Relaxed structures: CrMo3C2N2

In CrMo3C2N2, every Mo atom was replaced by Ti or W. Each began in the structure of CrMo3C2N2, and the atoms and the lattice relaxed within its symmetry.

CrMo3C2N2 (P3m1), relaxed in PBEsol:
{"group": "P3m1", "cell": {"a": 2.816, "c": 11.067}, "sites": [["C", "1b", "1/3", "2/3", 0.1395], ["C", "1c", "2/3", "1/3", 0.874], ["Cr", "1a", 0, 0, 0.2508], ["Mo", "1a", 0, 0, 0.0064], ["Mo", "1a", 0, 0, 0.4926], ["Mo", "1a", 0, 0, 0.7492], ["N", "1b", "1/3", "2/3", 0.3641], ["N", "1c", "2/3", "1/3", 0.6236]]}

CrMo3C2N2 (P3m1), relaxed in r2SCAN+rVV10:
{"group": "P3m1", "cell": {"a": 2.827, "c": 11.114}, "sites": [["C", "1b", "1/3", "2/3", 0.1399], ["C", "1c", "2/3", "1/3", 0.8737], ["Cr", "1a", 0, 0, 0.2503], ["Mo", "1a", 0, 0, 0.0062], ["Mo", "1a", 0, 0, 0.4925], ["Mo", "1a", 0, 0, 0.7495], ["N", "1b", "1/3", "2/3", 0.3639], ["N", "1c", "2/3", "1/3", 0.624]]}

CrMo3C2N2 (P3m1), relaxed in HSE06:
{"group": "P3m1", "cell": {"a": 2.808, "c": 11.055}, "sites": [["C", "1b", "1/3", "2/3", 0.141], ["C", "1c", "2/3", "1/3", 0.8735], ["Cr", "1a", 0, 0, 0.2509], ["Mo", "1a", 0, 0, 0.0059], ["Mo", "1a", 0, 0, 0.4923], ["Mo", "1a", 0, 0, 0.749], ["N", "1b", "1/3", "2/3", 0.3633], ["N", "1c", "2/3", "1/3", 0.6242]]}

CrMo3C2N2 (P3m1), relaxed in HISS+SOC:
{"group": "P3m1", "cell": {"a": 2.796, "c": 11.02}, "sites": [["C", "1b", "1/3", "2/3", 0.1422], ["C", "1c", "2/3", "1/3", 0.8732], ["Cr", "1a", 0, 0, 0.2508], ["Mo", "1a", 0, 0, 0.0056], ["Mo", "1a", 0, 0, 0.4918], ["Mo", "1a", 0, 0, 0.7489], ["N", "1b", "1/3", "2/3", 0.3627], ["N", "1c", "2/3", "1/3", 0.6248]]}

CrTi3C2N2 (P3m1), relaxed in PBEsol:
{"group": "P3m1", "cell": {"a": 2.881, "c": 10.543}, "sites": [["C", "1b", "1/3", "2/3", 0.1376], ["C", "1c", "2/3", "1/3", 0.8786], ["Cr", "1a", 0, 0, 0.2518], ["N", "1b", "1/3", "2/3", 0.3682], ["N", "1c", "2/3", "1/3", 0.6165], ["Ti", "1a", 0, 0, 0.0009], ["Ti", "1a", 0, 0, 0.4972], ["Ti", "1a", 0, 0, 0.7492]]}

CrTi3C2N2 (P3m1), relaxed in r2SCAN+rVV10:
{"group": "P3m1", "cell": {"a": 2.908, "c": 10.52}, "sites": [["C", "1b", "1/3", "2/3", 0.1379], ["C", "1c", "2/3", "1/3", 0.8786], ["Cr", "1a", 0, 0, 0.2513], ["N", "1b", "1/3", "2/3", 0.3706], ["N", "1c", "2/3", "1/3", 0.615], ["Ti", "1a", 0, 0, 0.0005], ["Ti", "1a", 0, 0, 0.4971], ["Ti", "1a", 0, 0, 0.749]]}

CrTi3C2N2 (P3m1), relaxed in HISS+SOC:
{"group": "P3m1", "cell": {"a": 2.917, "c": 10.289}, "sites": [["C", "1b", "1/3", "2/3", 0.1409], ["C", "1c", "2/3", "1/3", 0.8795], ["Cr", "1a", 0, 0, 0.2505], ["N", "1b", "1/3", "2/3", 0.3742], ["N", "1c", "2/3", "1/3", 0.6115], ["Ti", "1a", 0, 0, 0.0002], ["Ti", "1a", 0, 0, 0.4957], ["Ti", "1a", 0, 0, 0.7475]]}

CrW3C2N2 (P3m1), relaxed in PBEsol:
{"group": "P3m1", "cell": {"a": 2.823, "c": 11.163}, "sites": [["C", "1b", "1/3", "2/3", 0.1391], ["C", "1c", "2/3", "1/3", 0.8743], ["Cr", "1a", 0, 0, 0.249], ["N", "1b", "1/3", "2/3", 0.3646], ["N", "1c", "2/3", "1/3", 0.6249], ["W", "1a", 0, 0, 0.0066], ["W", "1a", 0, 0, 0.4912], ["W", "1a", 0, 0, 0.7503]]}

CrW3C2N2 (P3m1), relaxed in r2SCAN+rVV10:
{"group": "P3m1", "cell": {"a": 2.828, "c": 11.206}, "sites": [["C", "1b", "1/3", "2/3", 0.1391], ["C", "1c", "2/3", "1/3", 0.874], ["Cr", "1a", 0, 0, 0.2485], ["N", "1b", "1/3", "2/3", 0.3645], ["N", "1c", "2/3", "1/3", 0.6256], ["W", "1a", 0, 0, 0.0063], ["W", "1a", 0, 0, 0.4913], ["W", "1a", 0, 0, 0.7507]]}

CrW3C2N2 (P3m1), relaxed in HSE06:
{"group": "P3m1", "cell": {"a": 2.816, "c": 11.167}, "sites": [["C", "1b", "1/3", "2/3", 0.1404], ["C", "1c", "2/3", "1/3", 0.8741], ["Cr", "1a", 0, 0, 0.2488], ["N", "1b", "1/3", "2/3", 0.3636], ["N", "1c", "2/3", "1/3", 0.6256], ["W", "1a", 0, 0, 0.0063], ["W", "1a", 0, 0, 0.4909], ["W", "1a", 0, 0, 0.7503]]}

CrW3C2N2 (P3m1), relaxed in HISS+SOC:
{"group": "P3m1", "cell": {"a": 2.803, "c": 11.133}, "sites": [["C", "1b", "1/3", "2/3", 0.1413], ["C", "1c", "2/3", "1/3", 0.8741], ["Cr", "1a", 0, 0, 0.2486], ["N", "1b", "1/3", "2/3", 0.3628], ["N", "1c", "2/3", "1/3", 0.6261], ["W", "1a", 0, 0, 0.006], ["W", "1a", 0, 0, 0.4906], ["W", "1a", 0, 0, 0.7505]]}

CrTi3C2N2 (P3m1), held on the lattice of CrMo3C2N2, relaxed in r2SCAN:
{"group": "P3m1", "cell": {"a": 2.833, "c": 11.125}, "sites": [["C", "1b", "1/3", "2/3", 0.1395], ["C", "1c", "2/3", "1/3", 0.8775], ["Cr", "1a", 0, 0, 0.2516], ["N", "1b", "1/3", "2/3", 0.3685], ["N", "1c", "2/3", "1/3", 0.616], ["Ti", "1a", 0, 0, 0.0001], ["Ti", "1a", 0, 0, 0.4973], ["Ti", "1a", 0, 0, 0.7497]]}

CrTi3C2N2 (P3m1), held on the lattice of CrMo3C2N2, relaxed in PBEsol:
{"group": "P3m1", "cell": {"a": 2.816, "c": 11.067}, "sites": [["C", "1b", "1/3", "2/3", 0.1391], ["C", "1c", "2/3", "1/3", 0.8774], ["Cr", "1a", 0, 0, 0.2522], ["N", "1b", "1/3", "2/3", 0.3666], ["N", "1c", "2/3", "1/3", 0.6174], ["Ti", "1a", 0, 0, 0.0009], ["Ti", "1a", 0, 0, 0.4973], ["Ti", "1a", 0, 0, 0.7492]]}

CrTi3C2N2 (P3m1), held on the lattice of CrMo3C2N2, relaxed in r2SCAN+rVV10:
{"group": "P3m1", "cell": {"a": 2.827, "c": 11.114}, "sites": [["C", "1b", "1/3", "2/3", 0.1394], ["C", "1c", "2/3", "1/3", 0.8774], ["Cr", "1a", 0, 0, 0.2517], ["N", "1b", "1/3", "2/3", 0.3684], ["N", "1c", "2/3", "1/3", 0.6162], ["Ti", "1a", 0, 0, 0.0001], ["Ti", "1a", 0, 0, 0.4972], ["Ti", "1a", 0, 0, 0.7495]]}

CrTi3C2N2 (P3m1), held on the lattice of CrMo3C2N2, relaxed in HISS+SOC:
{"group": "P3m1", "cell": {"a": 2.796, "c": 11.02}, "sites": [["C", "1b", "1/3", "2/3", 0.1415], ["C", "1c", "2/3", "1/3", 0.8787], ["Cr", "1a", 0, 0, 0.2513], ["N", "1b", "1/3", "2/3", 0.3695], ["N", "1c", "2/3", "1/3", 0.6142], ["Ti", "1a", 0, 0, 0.4968], ["Ti", "1a", 0, 0, 0.7498], ["Ti", "1a", 0, 0, 0.9982]]}
